Tetragonal LiCu3Cl4 from first principles

This crystal was built from LiAg3Cl4 (I-42m) by replacing Ag by Cu.

How was it computed?
The geometry is from HSE06 (VASP, 520 eV cutoff) under symmetry constraints. Single-point runs followed with PBEsol+U (Quantum ESPRESSO; U = 5.5 eV on Cu 3d with ortho-atomic projectors). Values from r2SCAN (VASP) follow a separate relaxation.

Computing times, on virtual CPUs of a shared Intel Xeon server
Method | k-points | One run
HSE06 (VASP) | 3×3×3 | not given
r2SCAN (VASP) | 6×6×6 | not given
PBEsol+U (Quantum ESPRESSO) | 6×6×6 | 9.5 min on 2 CPUs
rSCAN (VASP) | 6×6×6 | not given
r2SCAN0 (VASP) | 3×3×3 | not given
One run is the wall time to compute the 8-atom cell from scratch, at fixed geometry with those k-points, plus any analysis of its bands, orbitals and charges, which differs between methods. Semilocal runs correct the energies, forces and stresses of HSE06 (VASP) for a coarse k-mesh, and a single run's time leaves them out.

Optical values are for the mean permittivity over polarisations, from direct transitions, broadened by 0.1 eV or more, and lack excitons, local fields and phonons. They have a k-mesh of their own (10×10×10), which can leave them a few per cent off. For HSE06 they come from its own bands, often on a coarser mesh. The onset of absorption is not the band gap. In tests on known crystals, it was typically 23% too low in PBEsol and 8% too low in r2SCAN, but 9% too high with the hybrid HSE06. The HSE06 k-mesh is coarse, which can put its gap about 0.05 eV off.

Where are the atoms?
The crystal is tetragonal (I-42m). Its primitive cell in fractional coordinates:
a, b, c = 6.685, 6.685, 6.685 Å; α, β, γ = 131.84°, 131.84°, 70.48°
Li 0 0 0
Cl 0.8744 0.3768 0
Cl 0.6232 0.6232 0.4975
Cl 0.3768 0.8744 0
Cl 0.1256 0.1256 0.5025
Cu 0.5 0.5 0
Cu 0.25 0.75 0.5
Cu 0.75 0.25 0.5

What is known of its stability?
At 0 K, the machine-learned potential PET-OMAD-S finds no imaginary vibration in a supercell of 64 atoms.

What does the calculation predict?
Property | Method and value
Band gap (eV) | HSE06 gives 2.98, r2SCAN gives 1.63, PBEsol+U gives 2.23
Formation energy (eV/atom) | HSE06 gives −0.967, r2SCAN gives −0.931
Volume per atom (Å³) | HSE06 gives 20.32, r2SCAN gives 19.45
Onset of strong absorption (10 per μm), in eV | HSE06 gives 5.42, r2SCAN gives 4.04

In HSE06 the gap is direct; the valence edge is mainly Cu d and Cl p; the conduction edge is mainly Cu s and Cl s. r2SCAN0 typically makes a semiconductor's gap 0.7 eV too wide. The hybrid r2SCAN0 in the program VASP disagrees on the band gap, giving 3.92 eV. Local-orbital WC in the program GPAW disagrees on the band gap, giving 0.71 eV.